Relaxed structures: CdZn3S4

One point defect at a time was put into CdZn3S4: S vacancy (site 1 of 4); Zn vacancy (site 1 of 3). The perfect cell has 32 atoms. Its lattice was held, and the atoms relaxed.

CdZn3S4 (R3m), relaxed in r2SCAN+D3(BJ)-ATM:
{"group": "R3m", "cell": {"a": 3.865, "c": 38.428}, "sites": [["Cd", "3a", 0, 0, 0.4182], ["S", "3a", 0, 0, 0.0568], ["S", "3a", 0, 0, 0.4837], ["S", "3a", 0, 0, 0.644], ["S", "3a", 0, 0, 0.8972], ["Zn", "3a", 0, 0, 0.5835], ["Zn", "3a", 0, 0, 0.8367], ["Zn", "3a", 0, 0, 0.9966]]}

A neutral S vacancy (site 1 of 4) in CdZn3S4 (R3m), 32-atom cell, relaxed in r2SCAN:
31
Lattice="-3.8804 6.721 0 -3.8804 -6.721 0 0 4.4807 12.8492" pbc="T T T"
Zn -3.776 -0.062 0.101
Zn -3.799 -6.352 0.382
Zn -2.22 -3.617 0.382
S -1.877 -1.158 0.881
S -5.796 -1.059 0.887
S -3.923 2.186 0.887
Zn -3.648 -4.616 2.665
Zn -5.765 -1.2 3.244
Zn -1.883 -1.155 3.207
Zn -3.784 2.231 3.244
S -1.757 3.253 3.83
S -5.78 3.301 3.917
S -3.81 6.713 3.917
S -3.827 -0.032 3.956
Zn -1.862 3.314 6.188
Zn -3.843 -0.023 6.284
Zn -5.817 3.322 6.272
Zn -3.847 6.735 6.272
S -3.834 2.231 7.02
S -1.91 5.563 7.02
S -5.784 5.579 7.057
S -3.866 8.951 7.133
Cd -3.877 2.251 9.557
Cd -5.879 5.633 9.598
Cd -1.949 5.591 9.557
Cd -4.041 9.052 9.706
S -5.889 1.158 10.602
S -3.906 4.494 10.631
S -3.918 -2.134 10.831
S -2.052 1.098 10.831
Zn -2.483 8.153 12.795

A neutral S vacancy (site 1 of 4) in CdZn3S4 (R3m), 32-atom cell, relaxed in PBEsol:
31
Lattice="-3.8542 6.6757 0 -3.8542 -6.6757 0 0 4.4504 12.7527" pbc="T T T"
Zn -3.752 -0.061 0.098
Zn -3.778 -6.305 0.384
Zn -2.211 -3.592 0.384
S -1.86 -1.153 0.866
S -5.759 -1.045 0.878
S -3.902 2.17 0.878
Zn -3.628 -4.582 2.646
Zn -5.726 -1.192 3.219
Zn -1.87 -1.147 3.181
Zn -3.759 2.215 3.219
S -1.737 3.227 3.797
S -3.801 -0.032 3.926
S -5.745 3.278 3.885
S -3.785 6.672 3.885
Zn -1.849 3.292 6.144
Zn -3.819 -0.021 6.243
Zn -5.782 3.3 6.231
Zn -3.824 6.693 6.231
S -3.809 2.218 6.967
S -5.747 5.542 7.008
S -1.9 5.525 6.967
S -3.843 8.893 7.09
Cd -3.843 2.237 9.482
Cd -1.933 5.545 9.482
Cd -5.843 5.597 9.525
Cd -4.008 8.988 9.644
S -5.84 1.145 10.51
S -3.882 4.465 10.544
S -3.89 -2.12 10.751
S -2.037 1.09 10.751
Zn -2.454 8.091 12.697

A neutral S vacancy (site 1 of 4) in CdZn3S4 (R3m), 32-atom cell, relaxed in r2SCAN+D3(BJ)-ATM:
31
Lattice="-3.8648 6.6941 0 -3.8648 -6.6941 0 0 4.4627 12.8094" pbc="T T T"
Zn -3.755 -0.065 0.101
Zn -3.783 -6.307 0.388
Zn -2.228 -3.614 0.388
S -1.862 -1.158 0.876
S -5.772 -1.05 0.883
S -3.911 2.175 0.883
Zn -3.64 -4.594 2.654
Zn -5.741 -1.194 3.232
Zn -1.873 -1.151 3.195
Zn -3.77 2.22 3.232
S -1.745 3.238 3.814
S -3.81 -0.033 3.943
S -5.76 3.286 3.904
S -3.794 6.69 3.904
Zn -1.851 3.298 6.165
Zn -3.826 -0.024 6.263
Zn -5.795 3.307 6.252
Zn -3.831 6.71 6.252
S -3.816 2.222 6.994
S -1.901 5.539 6.994
S -5.759 5.555 7.035
S -3.85 8.915 7.118
Cd -3.86 2.242 9.521
Cd -1.94 5.567 9.521
Cd -5.858 5.612 9.566
Cd -4.027 9.018 9.684
S -5.863 1.152 10.57
S -3.89 4.476 10.598
S -3.903 -2.122 10.806
S -2.047 1.092 10.806
Zn -2.472 8.12 12.758

A neutral Zn vacancy (site 1 of 3) in CdZn3S4 (R3m), 32-atom cell, relaxed in r2SCAN:
{"group": "R3m", "cell": {"a": 7.761, "c": 38.547}, "sites": [["Cd", "3a", 0, 0, 0.5825], ["Cd", "9b", 0.0165, 0.5082, 0.5824], ["S", "3a", 0, 0, 0.1025], ["S", "3a", 0, 0, 0.3553], ["S", "3a", 0, 0, 0.5167], ["S", "3a", 0, 0, 0.9484], ["S", "9b", 0.0003, 0.5001, 0.5165], ["S", "9b", 0.0004, 0.5002, 0.1027], ["S", "9b", 0.0038, 0.5019, 0.9427], ["S", "9b", 0.0049, 0.5025, 0.3556], ["Zn", "3a", 0, 0, 0.1632], ["Zn", "3a", 0, 0, 0.416], ["Zn", "9b", 0.0002, 0.5001, 0.1632], ["Zn", "9b", 0.0009, 0.5004, 0.4151], ["Zn", "9b", 0.1692, 0.3384, 0.3369]]}

A neutral Zn vacancy (site 1 of 3) in CdZn3S4 (R3m), 32-atom cell, relaxed in PBEsol:
{"group": "R3m", "cell": {"a": 7.708, "c": 38.258}, "sites": [["Cd", "3a", 0, 0, 0.4175], ["Cd", "9b", 0.176, 0.352, 0.7508], ["S", "3a", 0, 0, 0.0505], ["S", "3a", 0, 0, 0.4833], ["S", "3a", 0, 0, 0.6449], ["S", "3a", 0, 0, 0.8974], ["S", "9b", 0.1667, 0.3334, 0.2308], ["S", "9b", 0.167, 0.334, 0.8165], ["S", "9b", 0.1671, 0.3342, 0.9782], ["S", "9b", 0.1688, 0.3375, 0.3908], ["Zn", "3a", 0, 0, 0.5841], ["Zn", "3a", 0, 0, 0.8365], ["Zn", "9b", 0.0062, 0.5031, 0.9963], ["Zn", "9b", 0.1667, 0.3334, 0.1701], ["Zn", "9b", 0.1669, 0.3338, 0.9184]]}

A neutral Zn vacancy (site 1 of 3) in CdZn3S4 (R3m), 32-atom cell, relaxed in r2SCAN+D3(BJ)-ATM:
{"group": "R3m", "cell": {"a": 7.73, "c": 38.428}, "sites": [["Cd", "3a", 0, 0, 0.5823], ["Cd", "9b", 0.0178, 0.5089, 0.5825], ["S", "3a", 0, 0, 0.1026], ["S", "3a", 0, 0, 0.3553], ["S", "3a", 0, 0, 0.5166], ["S", "3a", 0, 0, 0.9492], ["S", "9b", 0.0001, 0.5001, 0.1026], ["S", "9b", 0.0005, 0.5003, 0.5166], ["S", "9b", 0.0025, 0.5013, 0.3554], ["S", "9b", 0.0038, 0.5019, 0.9427], ["Zn", "3a", 0, 0, 0.1633], ["Zn", "3a", 0, 0, 0.416], ["Zn", "9b", 0, 0.5, 0.1631], ["Zn", "9b", 0.0003, 0.5002, 0.415], ["Zn", "9b", 0.1694, 0.3388, 0.337]]}
